HfTaRu2Ge2 (Pmc21)

This crystal was modelled from HfRuGe (P-62m) by relaxing it anew from a structure of space group Pnma, then making a 1 + 1 superlattice of Hf and Ta (010) planes.

Method
The geometry is from r2SCAN (our DFT code, 500 eV cutoff) under symmetry constraints. Values from the hybrid HSE06 (our DFT code), PBEsol (our DFT code) and the machine-learned potential PET-OMAD-S follow a separate relaxation.

Computing times, on virtual CPUs of a shared AMD EPYC server
Method | k-points | One run
r2SCAN (our DFT code) | 8×5×5 | 2.8 min on 1 CPU
r2SCAN (VASP) | 8×5×5 | not given
PBEsol (our DFT code) | 8×5×5 | 92 s on 1 CPU
r2SCAN+SOC (our DFT code) | 8×5×5 | 4.4 min on 2 CPUs
HSE06 (our DFT code) | 8×5×5 | 2.2 min on 8 CPUs
HISS (our DFT code) | 8×5×5 | 2.2 min on 8 CPUs
PET-OMAD-S | n/a | under 1 s on 1 CPU
One run is the wall time to compute the 12-atom cell from scratch, at fixed geometry with those k-points, plus any analysis of its bands, orbitals and charges, which differs between methods.

HSE06 tends to make a metal's bands too wide and its moments too large, so a GGA is often nearer to measurement. The density of states is a broadened average over interpolated bands, and can be 20% or more from the value at the Fermi level itself.

Structure
data_HfTaRu2Ge2
_symmetry_space_group_name_H-M 'Pmc21'
_symmetry_Int_Tables_number 26
_cell_length_a 4.015
_cell_length_b 7.446
_cell_length_c 6.354
_cell_angle_alpha 90
_cell_angle_beta 90
_cell_angle_gamma 90
loop_
_atom_site_label
_atom_site_fract_x
_atom_site_fract_y
_atom_site_fract_z
Ge1 0.5 0.134 0.231
Ge2 0 0.6288 0.2687
Ru1 0.5 0.1916 0.8443
Ru2 0 0.3159 0.1533
Ta1 0.5 0.4448 0.4808
Hf1 0 0.0591 0.5219

Properties
Method | Formation energy (eV/atom) | Volume per atom (Å³) | Bulk modulus (GPa) | Density of states within 0.4 eV of E_F (states/eV per atom)
r2SCAN | −0.574 | 15.83 | n/a | 0.49
HSE06 | −0.693 | 15.80 | n/a | 0.34
PBEsol | −0.568 | 15.59 | n/a | 0.55
PET-OMAD-S | −0.578 | 15.57 | 201 | n/a

It has no band gap in r2SCAN, and the states at the Fermi level are mainly Ru d and Ta d. It has none in HSE06 or HISS either.

Stability
At 0 K, PET-OMAD-S finds no imaginary vibration in a supercell of 48 atoms.